Relaxed structures: Ru3Pt2NiAl2

Shear strain was applied to Ru3Pt2NiAl2 between [001] and [110]. The strain is the decrease of the right angle between them, in hundredths of a radian. Indices refer to the conventional cell of the ordered crystal (P4/mmm). Only the atoms relaxed in the strained cells.

Ru3Pt2NiAl2 (P4/mmm), relaxed in r2SCAN (VASP):
{"group": "P4/mmm", "cell": {"a": 2.774, "c": 14.022}, "sites": [["Al", "2g", 0, 0, 0.3914], ["Ni", "1d", 0.5, 0.5, 0.5], ["Pt", "2g", 0, 0, 0.1359], ["Ru", "1c", 0.5, 0.5, 0], ["Ru", "2h", 0.5, 0.5, 0.2728]]}

Ru3Pt2NiAl2 (P4/mmm), +1.8% shear strain between [001] and [110], relaxed in r2SCAN (VASP):
{"group": "C2/m", "cell": {"a": 3.922, "b": 3.922, "c": 14.032, "beta": 91.03}, "sites": [["Al", "4i", 0.0019, 0, 0.3913], ["Ni", "2d", 0, 0.5, 0.5], ["Pt", "4i", 0.0014, 0, 0.1359], ["Ru", "2b", 0, 0.5, 0], ["Ru", "4i", 0.0022, 0.5, 0.2727]]}

Ru3Pt2NiAl2 (P4/mmm), +1.8% shear strain between [001] and [110], relaxed in PBEsol (VASP):
{"group": "C2/m", "cell": {"a": 3.896, "b": 3.896, "c": 14.047, "beta": 91.03}, "sites": [["Al", "4i", 0.0024, 0, 0.3901], ["Ni", "2d", 0, 0.5, 0.5], ["Pt", "4i", 0.0017, 0, 0.1349], ["Ru", "2b", 0, 0.5, 0], ["Ru", "4i", 0.003, 0.5, 0.2704]]}

Ru3Pt2NiAl2 (P4/mmm), +3.6% shear strain between [001] and [110], relaxed in r2SCAN (VASP):
{"group": "C2/m", "cell": {"a": 3.922, "b": 3.922, "c": 14.034, "beta": 92.06}, "sites": [["Al", "4i", 0.0038, 0, 0.3914], ["Ni", "2d", 0, 0.5, 0.5], ["Pt", "4i", 0.0028, 0, 0.1359], ["Ru", "2b", 0, 0.5, 0], ["Ru", "4i", 0.0043, 0.5, 0.2728]]}

Ru3Pt2NiAl2 (P4/mmm), +3.6% shear strain between [001] and [110], relaxed in PBEsol (VASP):
{"group": "C2/m", "cell": {"a": 3.897, "b": 3.896, "c": 14.049, "beta": 92.06}, "sites": [["Al", "4i", 0.0048, 0, 0.3901], ["Ni", "2d", 0, 0.5, 0.5], ["Pt", "4i", 0.0034, 0, 0.1349], ["Ru", "2b", 0, 0.5, 0], ["Ru", "4i", 0.006, 0.5, 0.2704]]}

Ru3Pt2NiAl2 (P4/mmm), +5.4% shear strain between [001] and [110], relaxed in r2SCAN (VASP):
{"group": "C2/m", "cell": {"a": 3.923, "b": 3.922, "c": 14.037, "beta": 93.09}, "sites": [["Al", "4i", 0.0056, 0, 0.3914], ["Ni", "2d", 0, 0.5, 0.5], ["Pt", "4i", 0.0041, 0, 0.1359], ["Ru", "2b", 0, 0.5, 0], ["Ru", "4i", 0.0063, 0.5, 0.2729]]}

Ru3Pt2NiAl2 (P4/mmm), +5.4% shear strain between [001] and [110], relaxed in PBEsol (VASP):
{"group": "C2/m", "cell": {"a": 3.897, "b": 3.896, "c": 14.052, "beta": 93.09}, "sites": [["Al", "4i", 0.0072, 0, 0.3901], ["Ni", "2d", 0, 0.5, 0.5], ["Pt", "4i", 0.005, 0, 0.1349], ["Ru", "2b", 0, 0.5, 0], ["Ru", "4i", 0.0089, 0.5, 0.2704]]}
